Crystal record: CBr2S4 (Pna21)

CBr2S4 was modelled from CBr2Se4 (Pna21) by replacing Se by S.

Method
r2SCAN+rVV10: meta-GGA DFT (our DFT code), gave the structure
G0W0@r2SCAN: many-body GW (VASP), at the r2SCAN+rVV10 geometry
rVV10: plane-wave DFT (our DFT code), relaxed for itself

Computing times, on virtual CPUs of a shared AMD EPYC server
Method | k-points | One run
r2SCAN+rVV10 (our DFT code) | 1×5×3 | 66 s on 2 CPUs
r2SCAN+rVV10 (VASP) | 1×5×3 | not given
rVV10 (our DFT code) | 1×5×3 | 64 s on 2 CPUs
rMS-RPBEl (VASP) | 1×5×3 | not given
r2SCAN (VASP) | 1×5×3 | not given
r2SCAN0 (our DFT code) | 1×3×2 | 2.2 min on 2 CPUs
HSE06 (our DFT code) | 1×4×2 | 2.7 min on 2 CPUs
G0W0@r2SCAN (VASP) | 1×4×2 | not given
One run is the wall time to compute the 28-atom cell from scratch, at fixed geometry with those k-points, plus any analysis of its bands, orbitals and charges, which differs between methods. Semilocal runs correct the energies, forces and stresses of HSE06 (our DFT code) for a coarse k-mesh, and a single run's time leaves them out.

The G0W0@r2SCAN gap is rough, as its basis and k-mesh aren't fully converged. The formation energy's elemental references include the Br2 molecule, diamond-cubic C and the S8 molecule.

Structure
The crystal is orthorhombic, Pna21 (No. 33), with a = 20.569 Å, b = 4.021 Å, c = 7.959 Å. Its sites are C 4a (0.1233, 0.427, 0.750); S 4a (0.3019, 0.108, 0.236), 4a (0.1941, 0.633, 0.000), 4a (0.1032, 0.408, 0.957), 4a (0.0769, 0.290, 0.586); Br 4a (0.0075, 0.884, 0.266), 4a (0.1697, 0.479, 0.387).

Properties
Property | Method and value
Band gap (eV) | r2SCAN+rVV10 gives 1.93, G0W0@r2SCAN gives 3.21, rVV10 gives 1.45
Formation energy (eV/atom) | r2SCAN+rVV10 gives −0.061, rVV10 gives −0.104
Volume per atom (Å³) | r2SCAN+rVV10 gives 23.51, rVV10 gives 23.87
Harmonic-mean electron mass (m_e) | r2SCAN+rVV10 gives 0.538, rVV10 gives 0.521
Harmonic-mean hole mass (m_e) | r2SCAN+rVV10 gives 1.93, rVV10 gives 1.91

In r2SCAN+rVV10 the gap is indirect; the valence edge is mainly S p; the conduction edge is mainly S p and Br p.

Stability
At 0 K, rVV10 finds no imaginary vibration at the zone centre.